Relaxed structures: Mo2SSeTe2

In Mo2SSeTe2, every Mo atom was replaced by Nb or Re. Each began in the structure of Mo2SSeTe2, and the atoms and the lattice relaxed within its symmetry.

Mo2SSeTe2 (P3m1), relaxed in r2SCAN+rVV10:
{"group": "P3m1", "cell": {"a": 3.388, "c": 26.872}, "sites": [["Mo", "1a", 0, 0, 0.3821], ["Mo", "1a", 0, 0, 0.8649], ["Mo", "1c", "2/3", "1/3", 0.1366], ["Mo", "1c", "2/3", "1/3", 0.6271], ["S", "1a", 0, 0, 0.1907], ["S", "1c", "2/3", "1/3", 0.4363], ["Se", "1a", 0, 0, 0.687], ["Se", "1c", "2/3", "1/3", 0.8047], ["Te", "1a", 0, 0, 0.0667], ["Te", "1a", 0, 0, 0.5575], ["Te", "1c", "2/3", "1/3", 0.3122], ["Te", "1c", "2/3", "1/3", 0.9342]]}

Mo2SSeTe2 (P3m1), relaxed in rVV10:
{"group": "P3m1", "cell": {"a": 3.441, "c": 26.924}, "sites": [["Mo", "1a", 0, 0, 0.3824], ["Mo", "1a", 0, 0, 0.8646], ["Mo", "1c", "2/3", "1/3", 0.1373], ["Mo", "1c", "2/3", "1/3", 0.6269], ["S", "1a", 0, 0, 0.1919], ["S", "1c", "2/3", "1/3", 0.437], ["Se", "1a", 0, 0, 0.6877], ["Se", "1c", "2/3", "1/3", 0.8035], ["Te", "1a", 0, 0, 0.0663], ["Te", "1a", 0, 0, 0.5562], ["Te", "1c", "2/3", "1/3", 0.3113], ["Te", "1c", "2/3", "1/3", 0.935]]}

Nb2SSeTe2 (P3m1), relaxed in rVV10:
{"group": "P3m1", "cell": {"a": 3.591, "c": 26.814}, "sites": [["Nb", "1a", 0, 0, 0.3842], ["Nb", "1a", 0, 0, 0.8623], ["Nb", "1c", "2/3", "1/3", 0.138], ["Nb", "1c", "2/3", "1/3", 0.6295], ["S", "1a", 0, 0, 0.1905], ["S", "1c", "2/3", "1/3", 0.4369], ["Se", "1a", 0, 0, 0.6895], ["Se", "1c", "2/3", "1/3", 0.8022], ["Te", "1a", 0, 0, 0.0646], ["Te", "1a", 0, 0, 0.5567], ["Te", "1c", "2/3", "1/3", 0.3108], ["Te", "1c", "2/3", "1/3", 0.9349]]}

Re2SSeTe2 (P3m1), unstable to distortion according to a learned potential, relaxed in r2SCAN+rVV10 (doubtful):
{"group": "P3m1", "cell": {"a": 3.338, "c": 26.893}, "sites": [["Re", "1a", 0, 0, 0.3844], ["Re", "1a", 0, 0, 0.8628], ["Re", "1c", "2/3", "1/3", 0.1406], ["Re", "1c", "2/3", "1/3", 0.6268], ["S", "1a", 0, 0, 0.1916], ["S", "1c", "2/3", "1/3", 0.4355], ["Se", "1a", 0, 0, 0.6854], ["Se", "1c", "2/3", "1/3", 0.8044], ["Te", "1a", 0, 0, 0.0673], ["Te", "1a", 0, 0, 0.5547], ["Te", "1c", "2/3", "1/3", 0.3114], ["Te", "1c", "2/3", "1/3", 0.9352]]}

Re2SSeTe2 (P3m1), unstable to distortion according to a learned potential, relaxed in rVV10:
{"group": "P3m1", "cell": {"a": 3.399, "c": 27.023}, "sites": [["Re", "1a", 0, 0, 0.3846], ["Re", "1a", 0, 0, 0.8626], ["Re", "1c", "2/3", "1/3", 0.1408], ["Re", "1c", "2/3", "1/3", 0.627], ["S", "1a", 0, 0, 0.1922], ["S", "1c", "2/3", "1/3", 0.4361], ["Se", "1a", 0, 0, 0.6864], ["Se", "1c", "2/3", "1/3", 0.8033], ["Te", "1a", 0, 0, 0.0665], ["Te", "1a", 0, 0, 0.5539], ["Te", "1c", "2/3", "1/3", 0.3107], ["Te", "1c", "2/3", "1/3", 0.936]]}

Nb2SSeTe2 (P3m1), held on the lattice of Mo2SSeTe2, relaxed in r2SCAN+rVV10:
{"group": "P3m1", "cell": {"a": 3.388, "c": 26.865}, "sites": [["Nb", "1a", 0, 0, 0.3833], ["Nb", "1a", 0, 0, 0.8633], ["Nb", "1c", "2/3", "1/3", 0.1381], ["Nb", "1c", "2/3", "1/3", 0.6281], ["S", "1a", 0, 0, 0.1926], ["S", "1c", "2/3", "1/3", 0.438], ["Se", "1a", 0, 0, 0.6898], ["Se", "1c", "2/3", "1/3", 0.8017], ["Te", "1a", 0, 0, 0.0643], ["Te", "1a", 0, 0, 0.5546], ["Te", "1c", "2/3", "1/3", 0.3096], ["Te", "1c", "2/3", "1/3", 0.9367]]}

Nb2SSeTe2 (P3m1), held on the lattice of Mo2SSeTe2, relaxed in rVV10:
{"group": "P3m1", "cell": {"a": 3.442, "c": 26.922}, "sites": [["Nb", "1a", 0, 0, 0.3834], ["Nb", "1a", 0, 0, 0.8634], ["Nb", "1c", "2/3", "1/3", 0.1386], ["Nb", "1c", "2/3", "1/3", 0.6279], ["S", "1a", 0, 0, 0.1934], ["S", "1c", "2/3", "1/3", 0.4383], ["Se", "1a", 0, 0, 0.6905], ["Se", "1c", "2/3", "1/3", 0.8009], ["Te", "1a", 0, 0, 0.0638], ["Te", "1a", 0, 0, 0.5534], ["Te", "1c", "2/3", "1/3", 0.3087], ["Te", "1c", "2/3", "1/3", 0.9378]]}
